Trigonal Co2IrAl4 from first principles

Co2IrAl4 was derived from Co2NiAl4 (R-3m) by replacing Ni by Ir.

Method
We optimised the atoms and lattice with plane-wave r2SCAN in our DFT code, keeping the symmetry. We then ran RPA@r2SCAN (VASP) on the result. For comparison we relaxed it with PBEsol (our DFT code) and the machine-learned potential MACE-MPA-0.

Computing times, on virtual CPUs of a shared AMD EPYC server
Method | k-points | One run
r2SCAN (our DFT code) | 10×10×10 | 50 s on 1 CPU
PBEsol (our DFT code) | 10×10×10 | 42 s on 1 CPU
LAK (VASP) | 10×10×10 | not given
RPA@r2SCAN (VASP) | n/a | not given
MACE-MPA-0 | n/a | under 1 s on 1 CPU
One run is the wall time to compute the 7-atom cell from scratch, at fixed geometry with those k-points, plus any analysis of its bands, orbitals and charges, which differs between methods. The RPA's time for a cell covers about twenty starts of its program, on the primitive cell and several k-meshes, which count as one run.

The properties listed below are for a state with no moment on Co. The RPA's numerical error is about 5 meV per atom in a crystal with a clear gap and 15 in one without, or at times three times that, so it doesn't resolve smaller differences. Its formation energies count from magnetic elements whose own energies can be 0.1 to 0.2 eV per atom off. The density of states is a broadened average over interpolated bands, and can be 20% or more from the value at the Fermi level itself.

Structure
The crystal is trigonal (R-3m). Its primitive cell in POSCAR format:
Co2IrAl4
1.0
-2.041 3.5351 0
2.041 3.5351 0
-2.041 -1.1784 -6.4858
Al Co Ir
4 2 1
Direct
0.131 0.738 0.607
0.869 0.262 0.393
0.3842 0.2317 0.8475
0.6158 0.7683 0.1525
0.2541 0.4919 0.2378
0.7459 0.5081 0.7622
0 0 0

Properties
Property | r2SCAN | PBEsol | RPA@r2SCAN | MACE-MPA-0
Formation energy (eV/atom) | −0.557 | −0.588 | −0.532 | −0.613
Volume per atom (Å³) | 13.37 | 13.32 | n/a | 13.52
Bulk modulus (GPa) | 169 | 166 | n/a | 163
Density of states at E_F (states/eV per atom) | 0.59 | 0.59 | n/a | n/a
Shear modulus (GPa) | 99 | 95 | n/a | 97
Debye temperature from elasticity (K) | 508 | 499 | n/a | 505
Highest phonon at Γ (cm⁻¹) | n/a | 391 | n/a | 342

It has no band gap in r2SCAN, and the states at the Fermi level are mainly Co d and Al p.

Stability
At 0 K, PBEsol finds no imaginary vibration at the zone centre.